Computed properties of MgTiSe3 (Cm)

MgTiSe3 was derived from MgTiO3 (Cm; itself made from Ga2O3 by substitution) by replacing O by Se.

Method
r2SCAN: meta-GGA DFT (VASP), gave the structure
HSE06: hybrid DFT (VASP), at the r2SCAN geometry
PBEsol: plane-wave DFT (GPAW), relaxed for itself
MACE-MPA-0: machine-learned potential, relaxed for itself

Computing times, on virtual CPUs of a shared Intel Xeon server
Method | k-points | One run
r2SCAN (VASP) | 8×5×8 | not given
r2SCAN (GPAW) | 8×5×8 | 39 min on 8 CPUs
PBEsol (GPAW) | 8×5×8 | 11 min on 8 CPUs
r2SCAN+rVV10 (VASP) | 8×5×8 | not given
HSE06 (VASP) | 5×3×5 | not given
MACE-MPA-0 | n/a | under 1 s on 1 CPU
One run is the wall time to compute the 10-atom cell from scratch, at fixed geometry with those k-points, plus any analysis of its bands, orbitals and charges, which differs between methods.

An atom moved by 0.9 Å as the cell relaxed, so its bonds may not be those that it was built with. The density of states is a broadened average over interpolated bands, and can be 20% or more from the value at the Fermi level itself.

Structure
Monoclinic, Cm (No. 8), with a = 19.576 Å, b = 3.703 Å, c = 6.358 Å, β = 92.5°
Se 2a (0.5586, 0, 0.068), 2a (0.4468, 0, 0.512), 2a (0.1086, 0, 0.517), 2a (0.7727, 0, 0.577), 2a (0.8983, 0, 0.016), 2a (0.2160, 0, 0.095)
Mg 2a (0.3173, 0, 0.832), 2a (0.0084, 0, 0.781)
Ti 2a (0.6796, 0, 0.327), 2a (0.9939, 0, 0.276)

Stability
At 0 K, MACE-MPA-0 finds no imaginary vibration in a supercell of 80 atoms.

Properties
Property | Method and value
Band gap (eV) | r2SCAN gives 0.05, HSE06 gives 0.48, PBEsol gives 0.00
Formation energy (eV/atom) | r2SCAN gives −1.243, PBEsol gives −1.052, MACE-MPA-0 gives −1.046
Volume per atom (Å³) | r2SCAN gives 23.02, PBEsol gives 22.02, MACE-MPA-0 gives 22.96
Bulk modulus (GPa) | MACE-MPA-0 gives 30
Density of states at E_F (states/eV per atom) | PBEsol gives 0.21